Relaxed structures: LiBaOH

In LiBaOH, every Li atom was replaced by Na, K or Ag. Each began in the structure of LiBaOH, and the atoms and the lattice relaxed within its symmetry.

KBaOH (P4/nmm), unstable to distortion according to a learned potential, relaxed in PBEsol:
{"group": "P4/nmm", "origin": 2, "cell": {"a": 4.135, "c": 10.03}, "sites": [["Ba", "2c", 0.25, 0.25, 0.37], ["H", "2a", 0.25, 0.75, 0], ["K", "2c", 0.25, 0.25, 0.8805], ["O", "2c", 0.25, 0.25, 0.606]]}
